Relaxed structures: VNiGe

The crystal structure of VNiGe was changed from Pnma to P-62m or P-6m2. The composition was held, and the atoms and the lattice relaxed within each structure's symmetry.

VNiGe (Pnma), relaxed in r2SCAN (VASP):
{"group": "Pnma", "cell": {"a": 6.122, "b": 3.537, "c": 7.101}, "sites": [["Ge", "4c", 0.2269, 0.75, 0.6363], ["Ni", "4c", 0.1468, 0.25, 0.4408], ["V", "4c", 0.0282, 0.25, 0.8442]]}

VNiGe (Pnma), relaxed in PBEsol (Quantum ESPRESSO):
{"group": "Pnma", "cell": {"a": 5.991, "b": 3.608, "c": 7.002}, "sites": [["Ge", "4c", 0.2357, 0.75, 0.6298], ["Ni", "4c", 0.1472, 0.25, 0.4416], ["V", "4c", 0.0289, 0.25, 0.8299]]}

VNiGe (P-62m), spin-polarized, relaxed in PBEsol (Quantum ESPRESSO):
{"group": "P-62m", "cell": {"a": 6.036, "c": 3.608}, "sites": [["Ge", "1a", 0, 0, 0], ["Ge", "2d", "1/3", "2/3", 0.5], ["Ni", "3g", 0, 0.7508, 0.5], ["V", "3f", 0, 0.4202, 0]]}

VNiGe (P-6m2), relaxed in PBEsol (Quantum ESPRESSO):
{"group": "P-6m2", "cell": {"a": 3.996, "c": 2.707}, "sites": [["Ge", "1f", "2/3", "1/3", 0.5], ["Ni", "1d", "1/3", "2/3", 0.5], ["V", "1a", 0, 0, 0]]}
